Relaxed structures: Cd4ZnSe5

Films of Cd4ZnSe5 with (11-20) faces were cut to different thicknesses. Each has the bulk's composition, and bare surfaces. Indices refer to the conventional cell of the ordered crystal (R3m). On the cubic axes of the simpler crystal in which Zn and Cd aren't told apart, (11-20) is of the type {110}. The in-plane lattice was held at the bulk's, and all atoms relaxed.

Cd4ZnSe5 (R3m), relaxed in HSE06:
{"group": "R3m", "cell": {"a": 4.278, "c": 52.635}, "sites": [["Cd", "3a", 0, 0, 0.1967], ["Cd", "3a", 0, 0, 0.4016], ["Cd", "3a", 0, 0, 0.5983], ["Cd", "3a", 0, 0, 0.9999], ["Se", "3a", 0, 0, 0.0503], ["Se", "3a", 0, 0, 0.2471], ["Se", "3a", 0, 0, 0.4521], ["Se", "3a", 0, 0, 0.6487], ["Se", "3a", 0, 0, 0.8457], ["Zn", "3a", 0, 0, 0.7988]]}

The (11-20) surface of Cd4ZnSe5 (R3m), 4.2 Å film, relaxed in HSE06:
20
Lattice="17.7257 -0.0016 0 -1.031 7.3347 0 0 0 15.1175" pbc="T T F"
Se 16.45 1.275 6.245
Se 1.88 4.288 6.246
Se 12.258 5.605 6.246
Se 9.078 2.592 6.272
Se 5.159 7.178 6.519
Cd 14.138 0.543 7.189
Zn 6.942 2.034 7.223
Cd -0.425 3.543 7.197
Cd 9.944 4.866 7.176
Cd 2.774 6.491 7.293
Cd 3.289 2.824 7.824
Cd 10.459 1.199 7.942
Cd 13.622 4.211 7.929
Zn 6.426 5.701 7.895
Cd -0.94 7.211 7.92
Se 5.675 3.511 8.599
Se 8.563 6.26 8.846
Se 2.396 0.621 8.872
Se 12.774 1.938 8.871
Se 15.935 4.942 8.873

The (11-20) surface of Cd4ZnSe5 (R3m), 4.2 Å film, relaxed in PBEsol:
20
Lattice="17.5429 -0.0004 0 -1.0199 7.257 0 0 0 15.1175" pbc="T T F"
Se 16.277 1.262 6.232
Se 1.861 4.242 6.234
Se 12.127 5.552 6.234
Se 8.979 2.568 6.259
Se 5.113 7.103 6.51
Cd 13.992 0.539 7.211
Zn 6.873 2.013 7.235
Cd -0.418 3.502 7.215
Cd 9.841 4.816 7.197
Cd 2.749 6.418 7.308
Cd 3.259 2.79 7.809
Cd 10.351 1.187 7.922
Cd 13.482 4.167 7.906
Zn 6.363 5.642 7.884
Cd -0.928 7.131 7.901
Se 5.623 3.475 8.609
Se 2.37 0.613 8.883
Se 12.638 1.924 8.884
Se 15.768 4.891 8.884
Se 8.469 6.197 8.86

The (11-20) surface of Cd4ZnSe5 (R3m), 4.2 Å film, relaxed in r2SCAN:
20
Lattice="17.7029 0.0032 0 -1.0277 7.3111 0 0 0 15.1175" pbc="T T F"
Se 16.422 1.278 6.235
Se 1.873 4.286 6.237
Se 12.235 5.595 6.237
Se 9.059 2.581 6.261
Se 5.164 7.16 6.536
Cd 14.121 0.543 7.205
Zn 6.944 2.028 7.227
Cd -0.42 3.529 7.212
Cd 9.932 4.844 7.19
Cd 2.779 6.471 7.315
Cd 3.293 2.815 7.802
Cd 10.446 1.188 7.929
Cd 13.607 4.199 7.912
Zn 6.43 5.684 7.892
Cd -0.934 7.185 7.905
Se 5.678 3.504 8.582
Se 2.386 0.631 8.88
Se 12.749 1.939 8.881
Se 15.909 4.934 8.882
Se 8.545 6.236 8.858

The (11-20) surface of Cd4ZnSe5 (R3m), 6.3 Å film, relaxed in HSE06:
30
Lattice="17.7257 -0.0016 0 -1.031 7.3347 0 0 0 17.2334" pbc="T T F"
Se 16.599 1.106 6.283
Se 9.132 2.505 6.312
Se 2.094 4.062 6.292
Se 12.391 5.462 6.283
Se 5.292 7.073 6.516
Cd 14.137 0.551 6.834
Cd -0.375 3.52 6.839
Cd 9.927 4.907 6.828
Cd 2.805 6.469 6.882
Zn 6.897 2.027 7.03
Cd 17.49 0.18 8.617
Se 2.437 0.518 8.617
Cd 10.108 1.581 8.617
Se 12.777 1.917 8.616
Cd 3.023 3.126 8.617
Se 5.709 3.473 8.617
Cd 13.297 4.548 8.617
Se 15.977 4.878 8.616
Zn 6.12 6.04 8.617
Se 8.598 6.288 8.617
Zn 6.897 2.027 10.204
Cd 14.136 0.551 10.4
Cd -0.373 3.519 10.393
Cd 9.927 4.907 10.406
Cd 2.805 6.469 10.352
Se 5.293 7.073 10.718
Se 9.132 2.505 10.922
Se 2.094 4.062 10.941
Se 16.598 1.107 10.951
Se 12.391 5.462 10.951

The (11-20) surface of Cd4ZnSe5 (R3m), 6.3 Å film, relaxed in PBEsol:
30
Lattice="17.5429 -0.0004 0 -1.0199 7.257 0 0 0 17.2334" pbc="T T F"
Se 16.431 1.089 6.282
Se 9.032 2.469 6.312
Se 2.083 4.01 6.292
Se 12.275 5.396 6.281
Se 5.254 6.997 6.527
Cd 13.996 0.538 6.89
Cd -0.358 3.472 6.894
Cd 9.841 4.84 6.881
Cd 2.789 6.388 6.94
Zn 6.833 2.002 7.085
Cd 17.287 0.203 8.616
Se 2.394 0.53 8.616
Cd 9.974 1.583 8.617
Se 12.62 1.914 8.617
Cd 2.979 3.116 8.617
Se 5.64 3.457 8.617
Cd 13.142 4.523 8.617
Se 15.797 4.844 8.617
Zn 6.046 5.983 8.617
Se 8.497 6.231 8.617
Zn 6.833 2.002 10.149
Cd 13.997 0.537 10.344
Cd -0.359 3.473 10.34
Cd 2.789 6.388 10.293
Cd 9.841 4.84 10.353
Se 5.253 6.997 10.707
Se 9.032 2.469 10.922
Se 2.082 4.01 10.941
Se 16.432 1.088 10.951
Se 12.276 5.395 10.953

The (11-20) surface of Cd4ZnSe5 (R3m), 6.3 Å film, relaxed in r2SCAN:
30
Lattice="17.7029 0.0032 0 -1.0277 7.3111 0 0 0 17.2334" pbc="T T F"
Se 16.577 1.106 6.274
Se 9.106 2.494 6.306
Se 2.101 4.048 6.286
Se 12.378 5.443 6.274
Se 5.299 7.055 6.529
Cd 9.921 4.885 6.848
Cd 14.122 0.549 6.855
Cd -0.36 3.504 6.861
Cd 2.814 6.446 6.909
Zn 6.897 2.015 7.061
Cd 17.451 0.197 8.616
Se 2.42 0.527 8.616
Cd 10.075 1.588 8.617
Se 12.743 1.92 8.617
Cd 3.021 3.131 8.617
Se 5.708 3.47 8.617
Cd 13.269 4.548 8.617
Se 15.948 4.872 8.616
Zn 6.115 6.023 8.617
Se 8.578 6.273 8.618
Zn 6.897 2.015 10.174
Cd 2.813 6.447 10.324
Cd 14.122 0.548 10.378
Cd -0.36 3.504 10.371
Cd 9.922 4.884 10.386
Se 5.298 7.055 10.706
Se 9.106 2.494 10.928
Se 2.1 4.048 10.947
Se 16.577 1.105 10.959
Se 12.378 5.442 10.959

The (11-20) surface of Cd4ZnSe5 (R3m), 8.5 Å film, relaxed in HSE06:
40
Lattice="17.7257 -0.0016 0 -1.031 7.3347 0 0 0 19.3494" pbc="T T F"
Se 16.604 1.117 6.203
Se 9.104 2.523 6.244
Se 2.076 4.091 6.206
Se 12.351 5.48 6.203
Se 5.298 7.068 6.565
Cd 14.192 0.502 6.922
Cd -0.336 3.48 6.936
Cd 9.94 4.871 6.94
Cd 2.837 6.416 7.039
Zn 6.942 2.001 7.151
Cd 17.582 0.101 8.414
Cd 10.211 1.492 8.386
Cd 3.099 3.05 8.389
Cd 13.369 4.462 8.394
Zn 6.17 5.96 8.558
Se 2.485 0.487 8.729
Se 12.837 1.868 8.675
Se 5.737 3.434 8.696
Se 16.005 4.841 8.671
Se 8.628 6.249 8.713
Se 9.143 2.582 10.636
Se 1.969 4.154 10.62
Se 16.52 1.174 10.679
Se 12.321 5.536 10.674
Se 5.222 7.101 10.654
Zn 6.685 2.292 10.792
Cd 17.067 3.768 10.936
Cd 13.884 0.795 10.956
Cd 9.696 5.159 10.963
Cd 2.583 6.717 10.96
Zn 6.427 5.668 12.199
Cd 3.352 2.749 12.31
Cd 10.455 1.203 12.41
Cd 13.676 4.17 12.428
Cd -0.851 7.148 12.413
Se 5.813 3.401 12.785
Se 2.592 0.423 13.143
Se 12.866 1.813 13.147
Se 16.088 4.784 13.146
Se 8.588 6.19 13.106

The (11-20) surface of Cd4ZnSe5 (R3m), 8.5 Å film, relaxed in PBEsol:
40
Lattice="17.5429 -0.0004 0 -1.0199 7.257 0 0 0 19.3494" pbc="T T F"
Se 16.436 1.104 6.211
Se 2.057 4.048 6.216
Se 12.225 5.42 6.21
Se 9.003 2.493 6.25
Se 5.256 6.99 6.594
Cd 14.061 0.482 6.992
Cd -0.317 3.429 7.008
Cd 9.853 4.803 7.009
Cd 2.821 6.331 7.119
Zn 6.884 1.973 7.207
Cd 17.392 0.112 8.416
Cd 10.095 1.485 8.386
Cd 3.066 3.029 8.39
Cd 13.22 4.426 8.397
Zn 6.098 5.9 8.581
Se 12.694 1.856 8.699
Se 5.678 3.408 8.712
Se 15.829 4.799 8.695
Se 8.53 6.189 8.739
Se 2.45 0.494 8.759
Se 9.039 2.56 10.611
Se 1.94 4.122 10.59
Se 5.168 7.036 10.638
Se 16.339 1.171 10.654
Se 12.184 5.485 10.651
Zn 6.608 2.271 10.769
Cd 16.882 3.74 10.934
Cd 13.73 0.797 10.953
Cd 9.584 5.113 10.963
Cd 2.556 6.657 10.96
Zn 6.373 5.601 12.143
Cd 3.33 2.702 12.231
Cd 10.362 1.174 12.341
Cd -0.827 7.057 12.342
Cd 13.551 4.11 12.358
Se 5.766 3.361 12.756
Se 2.567 0.419 13.134
Se 12.735 1.791 13.14
Se 15.926 4.732 13.139
Se 8.493 6.122 13.1

The (11-20) surface of Cd4ZnSe5 (R3m), 8.5 Å film, relaxed in r2SCAN:
40
Lattice="17.7029 0.0032 0 -1.0277 7.3111 0 0 0 19.3494" pbc="T T F"
Se 16.585 1.118 6.196
Se 9.076 2.516 6.236
Se 2.077 4.082 6.198
Se 12.33 5.465 6.195
Se 5.302 7.048 6.592
Cd 14.186 0.494 6.952
Cd -0.319 3.462 6.969
Cd 9.933 4.847 6.971
Cd 2.846 6.386 7.085
Zn 6.946 1.99 7.178
Cd 17.555 0.113 8.411
Cd 10.189 1.492 8.376
Cd 3.104 3.048 8.379
Cd 13.343 4.458 8.389
Zn 6.164 5.944 8.575
Se 2.476 0.495 8.749
Se 12.81 1.868 8.683
Se 5.739 3.429 8.695
Se 15.975 4.834 8.679
Se 8.608 6.232 8.727
Se 9.121 2.576 10.623
Se 1.962 4.15 10.601
Se 16.489 1.179 10.671
Se 12.296 5.523 10.667
Se 5.225 7.084 10.654
Zn 6.678 2.288 10.775
Cd 17.041 3.769 10.939
Cd 13.856 0.802 10.961
Cd 9.675 5.148 10.974
Cd 2.59 6.703 10.971
Zn 6.432 5.645 12.172
Cd 3.36 2.731 12.265
Cd 10.447 1.191 12.379
Cd 13.672 4.15 12.398
Cd -0.833 7.117 12.381
Se 5.816 3.392 12.757
Se 8.562 6.171 13.114
Se 2.591 0.426 13.152
Se 12.844 1.809 13.155
Se 16.07 4.773 13.153
